Relaxed structures: WSTe

In WSTe, a fraction x of the W atoms was replaced by Nb. Every composition used one cell of 12 atoms with 4 of these sites, and the atoms and the lattice relaxed.

NbWS2Te2 (Pm), relaxed in PBE+D3(BJ):
{"group": "Pm", "cell": {"a": 5.908, "b": 3.407, "c": 6.626, "beta": 107.32}, "sites": [["Nb", "1a", 0.002, 0, 0.0289], ["S", "1a", 0.4215, 0, 0.2493], ["S", "1b", 0.9161, 0.5, 0.2611], ["Te", "1a", 0.2452, 0, 0.7282], ["Te", "1b", 0.7359, 0.5, 0.717], ["W", "1b", 0.5167, 0.5, 0.0277]]}
